Relaxed structures: Cd4Zn2S3Te3

One point defect at a time was put into Cd4Zn2S3Te3: Cd interstitial; O interstitial. The perfect cell has 36 atoms. Its lattice was held, and the atoms relaxed.

Cd4Zn2S3Te3 (P3m1), relaxed in r2SCAN (VASP):
{"group": "P3m1", "cell": {"a": 4.298, "c": 21.02}, "sites": [["Cd", "1a", 0, 0, 0.5158], ["Cd", "1b", "1/3", "2/3", 0.1663], ["Cd", "1c", "2/3", "1/3", 0.3235], ["Cd", "1c", "2/3", "1/3", 0.841], ["S", "1a", 0, 0, 0.8777], ["S", "1b", "1/3", "2/3", 0.5521], ["S", "1c", "2/3", "1/3", 0.2031], ["Te", "1a", 0, 0, 0.3814], ["Te", "1b", "1/3", "2/3", 0.0316], ["Te", "1c", "2/3", "1/3", 0.7062], ["Zn", "1a", 0, 0, 0.9885], ["Zn", "1b", "1/3", "2/3", 0.6628]]}

A neutral Cd interstitial in Cd4Zn2S3Te3 (P3m1), 36-atom cell, relaxed in r2SCAN (VASP):
{"group": "P31m", "cell": {"a": 7.444, "c": 21.02}, "sites": [["Cd", "1a", 0, 0, 0.1606], ["Cd", "1a", 0, 0, 0.5468], ["Cd", "1a", 0, 0, 0.6867], ["Cd", "2b", "1/3", "2/3", 0.1547], ["Cd", "2b", "1/3", "2/3", 0.6848], ["Cd", "3c", 0, 0.335, 0.8384], ["Cd", "3c", 0, 0.683, 0.473], ["S", "1a", 0, 0, 0.8045], ["S", "2b", "1/3", "2/3", 0.8039], ["S", "3c", 0, 0.3588, 0.4406], ["S", "3c", 0, 0.6692, 0.1224], ["Te", "1a", 0, 0, 0.2947], ["Te", "2b", "1/3", "2/3", 0.2875], ["Te", "3c", 0, 0.3346, 0.9714], ["Te", "3c", 0, 0.6584, 0.6236], ["Zn", "3c", 0, 0.3408, 0.3311], ["Zn", "3c", 0, 0.6691, 0.0126]]}

A neutral Cd interstitial in Cd4Zn2S3Te3 (P3m1), 36-atom cell, relaxed in PBEsol (VASP):
{"group": "P31m", "cell": {"a": 7.379, "c": 20.853}, "sites": [["Cd", "1a", 0, 0, 0.1601], ["Cd", "1a", 0, 0, 0.5458], ["Cd", "1a", 0, 0, 0.6851], ["Cd", "2b", "1/3", "2/3", 0.155], ["Cd", "2b", "1/3", "2/3", 0.6851], ["Cd", "3c", 0, 0.334, 0.8379], ["Cd", "3c", 0, 0.6772, 0.4746], ["S", "1a", 0, 0, 0.8031], ["S", "2b", "1/3", "2/3", 0.8039], ["S", "3c", 0, 0.3539, 0.4414], ["S", "3c", 0, 0.6687, 0.1227], ["Te", "1a", 0, 0, 0.2941], ["Te", "2b", "1/3", "2/3", 0.2879], ["Te", "3c", 0, 0.3341, 0.971], ["Te", "3c", 0, 0.6565, 0.6227], ["Zn", "3c", 0, 0.3399, 0.3313], ["Zn", "3c", 0, 0.6681, 0.0126]]}

A neutral O interstitial in Cd4Zn2S3Te3 (P3m1), 36-atom cell, relaxed in r2SCAN (VASP):
37
Lattice="0 7.4439 0 -6.4466 -3.7219 0 0 0 21.0203" pbc="T T T"
Zn -4.297 0.083 0.289
Zn -0.005 0.085 0.25
Zn -2.156 3.805 0.29
S -4.291 0.116 2.614
S 0.001 0.127 2.577
S -2.153 3.838 2.614
Cd -2.131 -1.119 3.348
Cd -4.314 2.603 3.347
Cd -6.445 -1.122 3.358
Te -6.436 -0.96 6.187
Te -2.094 -0.947 6.171
Te -4.332 2.775 6.17
Zn -4.242 -2.167 7.022
Zn -2.182 1.556 7.022
Zn -6.435 1.514 7.152
S -4.139 -2.052 9.344
S -2.289 1.671 9.344
S -6.437 1.29 9.461
Cd -6.436 -2.69 10.061
Cd -4.211 0.325 10.373
Cd -2.216 4.048 10.374
Te -0.006 6.477 11.881
Te -4.271 -0.263 13.18
Te -2.19 3.461 13.181
O -0.01 7.211 13.929
Cd -0.009 1.965 14.207
Cd -4.51 2.343 14.329
Cd -1.954 6.066 14.335
S -0.008 2.37 16.755
S -4.323 2.396 16.855
S -2.14 6.118 16.859
Cd -2.147 1.168 17.575
Cd -0.008 4.836 17.588
Cd -4.317 4.888 17.576
Te -4.297 -2.403 20.4
Te -2.158 1.32 20.399
Te -0.004 5.024 20.41

A neutral O interstitial in Cd4Zn2S3Te3 (P3m1), 36-atom cell, relaxed in PBEsol (VASP) (doubtful: a reported test of magnetic order or of stability may not show what is said of it):
37
Lattice="0 7.3786 0 -6.3901 -3.6893 0 0 0 20.8533" pbc="T T T"
Zn -0.001 0.074 0.248
Zn -4.257 0.071 0.282
Zn -2.133 3.76 0.282
S -6.387 -3.566 2.562
S -4.251 0.111 2.595
S -2.132 3.801 2.596
Cd -6.386 -1.113 3.333
Cd -2.109 -1.112 3.32
Cd -4.273 2.577 3.32
Te -6.375 -0.941 6.137
Te -2.07 -0.931 6.117
Te -4.29 2.757 6.117
Zn -4.203 -2.141 6.965
Zn -2.156 1.549 6.969
Zn -6.375 1.511 7.099
S -4.093 -2.032 9.273
S -2.259 1.66 9.276
S -6.368 1.252 9.394
Cd -6.368 -2.667 10.002
Cd -4.151 0.317 10.298
Cd -2.197 4.011 10.299
Te -0.021 6.377 11.768
Te -4.24 -0.239 13.076
Te -2.184 3.456 13.079
O -0.029 7.15 13.819
Cd -0.023 1.959 14.074
Cd -4.48 2.339 14.218
Cd -1.957 6.028 14.239
S -0.012 2.352 16.608
S -4.289 2.376 16.724
S -2.129 6.064 16.74
Cd -2.128 1.162 17.43
Cd -4.292 4.846 17.433
Cd -0.011 4.792 17.441
Te -4.257 -2.391 20.231
Te -2.136 1.3 20.229
Te 0 4.972 20.239
